Relaxed structures: Fe6CSi2

In Fe6CSi2, one Si atom in 6 was replaced by As or In. All runs used one cell of 27 atoms, in which the atoms and the lattice relaxed.

Fe6CSi2 (P-62m), spin-polarized, relaxed in r2SCAN:
{"group": "P-62m", "cell": {"a": 6.13, "c": 2.893}, "sites": [["C", "1a", 0, 0, 0], ["Fe", "3f", 0, 0.3905, 0], ["Fe", "3g", 0, 0.7631, 0.5], ["Si", "2d", "1/3", "2/3", 0.5]]}

Fe6CSi2 (P-62m), spin-polarized, relaxed in PBEsol:
{"group": "P-62m", "cell": {"a": 6.114, "c": 2.822}, "sites": [["C", "1b", 0, 0, 0.5], ["Fe", "3f", 0, 0.7642, 0], ["Fe", "3g", 0, 0.3925, 0.5], ["Si", "2c", "1/3", "2/3", 0]]}

Fe6CSi2 (P-62m), spin-polarized, relaxed in r2SCAN+rVV10:
{"group": "P-62m", "cell": {"a": 6.117, "c": 2.885}, "sites": [["C", "1b", 0, 0, 0.5], ["Fe", "3f", 0, 0.7628, 0], ["Fe", "3g", 0, 0.3903, 0.5], ["Si", "2c", "1/3", "2/3", 0]]}

Fe6CSi2 (P-62m), spin-polarized, relaxed in HSE12s (doubtful):
{"group": "P-62m", "cell": {"a": 6.596, "c": 2.922}, "sites": [["C", "1b", 0, 0, 0.5], ["Fe", "3f", 0, 0.2428, 0], ["Fe", "3g", 0, 0.6404, 0.5], ["Si", "2c", "1/3", "2/3", 0]]}

Fe6CSi2 (started in P-62m), spin-polarized, relaxed in HSE06:
{"group": "P31m", "cell": {"a": 6.189, "c": 2.949}, "sites": [["C", "1a", 0, 0, 0.5003], ["Fe", "3c", 0, 0.3958, 0.4999], ["Fe", "3c", 0, 0.7668, 0], ["Si", "2b", "1/3", "2/3", 0]]}

As substituting for Si in Fe6CSi2 (P-62m), 1 in 6, spin-polarized, relaxed in r2SCAN:
{"group": "R3", "cell": {"a": 10.643, "c": 8.725}, "sites": [["As", "3a", 0, 0, 0.3333], ["C", "9b", 0.0008, 0.334, 0.4999], ["Fe", "9b", 0.0773, 0.4895, 0], ["Fe", "9b", 0.0786, 0.2538, 0.9998], ["Fe", "9b", 0.0793, 0.254, 0.667], ["Fe", "9b", 0.2011, 0.7404, 0.1693], ["Fe", "9b", 0.2014, 0.7405, 0.8308], ["Fe", "9b", 0.2019, 0.7409, 0.5], ["Si", "3a", 0, 0, 0.672], ["Si", "3a", 0, 0, 0.9947], ["Si", "9b", 0.0007, 0.6671, 0]]}

As substituting for Si in Fe6CSi2 (P-62m), 1 in 6, spin-polarized, relaxed in PBEsol:
{"group": "R3", "cell": {"a": 10.602, "c": 8.524}, "sites": [["As", "3a", 0, 0, 0.6661], ["C", "9b", 0.0005, 0.3348, 0.5], ["Fe", "9b", 0.0778, 0.2552, 0.6655], ["Fe", "9b", 0.0782, 0.2536, 0.0016], ["Fe", "9b", 0.0786, 0.2546, 0.3329], ["Fe", "9b", 0.1996, 0.7412, 0.8337], ["Fe", "9b", 0.2016, 0.7383, 0.5037], ["Fe", "9b", 0.2017, 0.739, 0.1627], ["Si", "3a", 0, 0, 0.0093], ["Si", "3a", 0, 0, 0.3245], ["Si", "9b", 0.0016, 0.6672, 0.3333]]}

As substituting for Si in Fe6CSi2 (P-62m), 1 in 6, spin-polarized, relaxed in r2SCAN+rVV10:
{"group": "R3", "cell": {"a": 10.618, "c": 8.698}, "sites": [["As", "3a", 0, 0, 0.3333], ["C", "9b", 0.0008, 0.3339, 0.4999], ["Fe", "9b", 0.0775, 0.4898, 0], ["Fe", "9b", 0.0787, 0.2538, 0.9998], ["Fe", "9b", 0.0794, 0.2539, 0.6669], ["Fe", "9b", 0.2012, 0.7404, 0.1692], ["Fe", "9b", 0.2015, 0.7406, 0.8308], ["Fe", "9b", 0.2019, 0.7409, 0.5], ["Si", "3a", 0, 0, 0.6719], ["Si", "3a", 0, 0, 0.9948], ["Si", "9b", 0.0007, 0.6671, 0]]}

As substituting for Si in Fe6CSi2 (P-62m), 1 in 6, spin-polarized, relaxed in HSE12s (doubtful):
{"group": "R3", "cell": {"a": 11.39, "c": 9.057}, "sites": [["As", "3a", 0, 0, 0.6756], ["C", "9b", 0.0082, 0.3372, 0.4995], ["Fe", "9b", 0.0725, 0.2489, 0.3296], ["Fe", "9b", 0.0775, 0.4943, 0.3352], ["Fe", "9b", 0.0794, 0.2503, 0.9939], ["Fe", "9b", 0.1969, 0.1332, 0.1631], ["Fe", "9b", 0.2042, 0.76, 0.5008], ["Fe", "9b", 0.2084, 0.7575, 0.1696], ["Si", "3a", 0, 0, 0.3393], ["Si", "3a", 0, 0, 0.9938], ["Si", "9b", 0.0026, 0.6745, 0.3388]]}

As substituting for Si in Fe6CSi2 (P-62m), 1 in 6, spin-polarized, relaxed in HSE06 (doubtful: the cells may be in different spin or electronic states, so their differences needn't come from the stated change):
{"group": "R3", "cell": {"a": 10.831, "c": 8.946}, "sites": [["As", "3a", 0, 0, 0.6618], ["C", "9b", 0.0027, 0.3431, 0.8329], ["Fe", "9b", 0.0743, 0.4843, 0.3337], ["Fe", "9b", 0.0778, 0.2529, 0.9956], ["Fe", "9b", 0.0791, 0.2505, 0.3362], ["Fe", "9b", 0.195, 0.7301, 0.5025], ["Fe", "9b", 0.1988, 0.7473, 0.1655], ["Fe", "9b", 0.2013, 0.7442, 0.8328], ["Si", "3a", 0, 0, 0.0079], ["Si", "3a", 0, 0, 0.3305], ["Si", "9b", 0.0009, 0.6672, 0.0007]]}

In substituting for Si in Fe6CSi2 (P-62m), 1 in 6, spin-polarized, relaxed in r2SCAN:
{"group": "R3", "cell": {"a": 10.784, "c": 8.761}, "sites": [["C", "9b", 0.006, 0.3346, 0.1674], ["Fe", "9b", 0.0679, 0.4801, 0.3398], ["Fe", "9b", 0.0752, 0.2499, 0.3352], ["Fe", "9b", 0.0801, 0.2524, 0.9932], ["Fe", "9b", 0.194, 0.7507, 0.1621], ["Fe", "9b", 0.1952, 0.1266, 0.1667], ["Fe", "9b", 0.1961, 0.7475, 0.5038], ["In", "3a", 0, 0, 0.6624], ["Si", "3a", 0, 0, 0.342], ["Si", "3a", 0, 0, 0.9909], ["Si", "9b", 0.0005, 0.6686, 0.6668]]}

In substituting for Si in Fe6CSi2 (P-62m), 1 in 6, spin-polarized, relaxed in PBEsol:
{"group": "R3", "cell": {"a": 10.726, "c": 8.546}, "sites": [["C", "9b", 0.0083, 0.334, 0.1672], ["Fe", "9b", 0.0675, 0.4792, 0.3408], ["Fe", "9b", 0.0748, 0.2497, 0.336], ["Fe", "9b", 0.08, 0.2526, 0.991], ["Fe", "9b", 0.1933, 0.1285, 0.1669], ["Fe", "9b", 0.1934, 0.7494, 0.1612], ["Fe", "9b", 0.1954, 0.7455, 0.5048], ["In", "3a", 0, 0, 0.6622], ["Si", "3a", 0, 0, 0.3438], ["Si", "3a", 0, 0, 0.99], ["Si", "9b", 0.0005, 0.6687, 0.6668]]}

In substituting for Si in Fe6CSi2 (P-62m), 1 in 6, spin-polarized, relaxed in r2SCAN+rVV10:
{"group": "R3", "cell": {"a": 10.758, "c": 8.729}, "sites": [["C", "9b", 0.006, 0.3344, 0.834], ["Fe", "9b", 0.0682, 0.4805, 0.0062], ["Fe", "9b", 0.0753, 0.2499, 0.0019], ["Fe", "9b", 0.0802, 0.2524, 0.66], ["Fe", "9b", 0.194, 0.7503, 0.8288], ["Fe", "9b", 0.1954, 0.1267, 0.8334], ["Fe", "9b", 0.1962, 0.7474, 0.1704], ["In", "3a", 0, 0, 0.3291], ["Si", "3a", 0, 0, 0.0085], ["Si", "3a", 0, 0, 0.6577], ["Si", "9b", 0.0005, 0.6686, 0.3334]]}

In substituting for Si in Fe6CSi2 (P-62m), 1 in 6, spin-polarized, relaxed in HSE12s (doubtful):
{"group": "R3", "cell": {"a": 11.574, "c": 9.055}, "sites": [["C", "9b", 0.0061, 0.3388, 0.1667], ["Fe", "9b", 0.0723, 0.487, 0.3339], ["Fe", "9b", 0.0764, 0.2498, 0.9978], ["Fe", "9b", 0.0776, 0.2473, 0.3322], ["Fe", "9b", 0.1978, 0.1239, 0.169], ["Fe", "9b", 0.2004, 0.7572, 0.5012], ["Fe", "9b", 0.2014, 0.7652, 0.1641], ["In", "3a", 0, 0, 0.6617], ["Si", "3a", 0, 0, 0.3504], ["Si", "3a", 0, 0, 0.9823], ["Si", "9b", 0.0002, 0.6651, 0.6703]]}

In substituting for Si in Fe6CSi2 (P-62m), 1 in 6, spin-polarized, relaxed in HSE06 (doubtful: the cells may be in different spin or electronic states, so their differences needn't come from the stated change):
{"group": "R3", "cell": {"a": 10.919, "c": 8.996}, "sites": [["C", "9b", 0.0037, 0.3454, 0.5016], ["Fe", "9b", 0.0672, 0.4771, 0.005], ["Fe", "9b", 0.0764, 0.2466, 0.0078], ["Fe", "9b", 0.0785, 0.2513, 0.6571], ["Fe", "9b", 0.1923, 0.7537, 0.8291], ["Fe", "9b", 0.1931, 0.7456, 0.1704], ["Fe", "9b", 0.2013, 0.738, 0.4993], ["In", "3a", 0, 0, 0.3259], ["Si", "3a", 0, 0, 0.0054], ["Si", "3a", 0, 0, 0.6609], ["Si", "9b", 0.0003, 0.6683, 0.3323]]}
